SrZn2Al2 (P4/mmm)

The starting structure is a calculated one from the Alexandria database (agm003394560).

Structure relaxed by r2SCAN in our DFT code. Relaxed separately: the hybrid HSE06 (our DFT code).

Computing times, on virtual CPUs of a shared AMD EPYC server
Method | k-points | One run
r2SCAN (our DFT code) | 9×9×7 | 28 s on 1 CPU
rSCAN (Quantum ESPRESSO) | 9×9×7 | not given
HSE06 (our DFT code) | 7×7×6 | 44 s on 2 CPUs
One run is the wall time to compute the 5-atom cell from scratch, at fixed geometry with those k-points, plus any analysis of its bands, orbitals and charges, which differs between methods.

The plasma energy is the unscreened one, from the bands' slopes on the Fermi surface, which was sampled on a fine grid of its own, and not on the k-mesh. It is not the plasmon's energy, which is shifted by transitions between bands. Among metals that have been measured, Drude fits to optical data mostly come within 10% of such values for simple and noble metals. They are up to about 40% lower for transition metals and their compounds, and lower still for strongly correlated ones. The mean over directions is a root mean square. The resistivity is only the part that phonons cause in a perfect, ordered crystal, by the Boltzmann equation with harmonic phonons and no thermal expansion. In tests, half of 74 compounds measured 1.1 to 2 times r2SCAN's value, or 1.2 to 2.1 times PBEsol's, in part from their defects. A quarter measured more, carbides often several times as much, and a few about a third less than was computed. The mean over directions is the inverse of the mean conductivity, and is near a polycrystal's value. HSE06 tends to make a metal's bands too wide and its moments too large, so a GGA is often nearer to measurement.

Formation energy (eV/atom): r2SCAN gives −0.296, HSE06 gives −0.244
Volume per atom (Å³): r2SCAN gives 20.38, HSE06 gives 20.84
Resistivity from phonons at 300 K (mean over directions), in μΩ cm: r2SCAN gives 11.4
Drude plasma energy (mean over directions), in eV: r2SCAN gives 5.83

It has no band gap in r2SCAN. It has none in HSE06 either.

At 0 K, r2SCAN finds no imaginary vibration in a supercell of 90 atoms.

The crystal is tetragonal (P4/mmm). Its primitive cell in fractional coordinates:
a, b, c = 4.198, 4.198, 5.781 Å; α, β, γ = 90°, 90°, 90°
Al 0 0.5 0.5
Al 0.5 0 0.5
Zn 0.5 0.5 0.2224
Zn 0.5 0.5 0.7776
Sr 0 0 0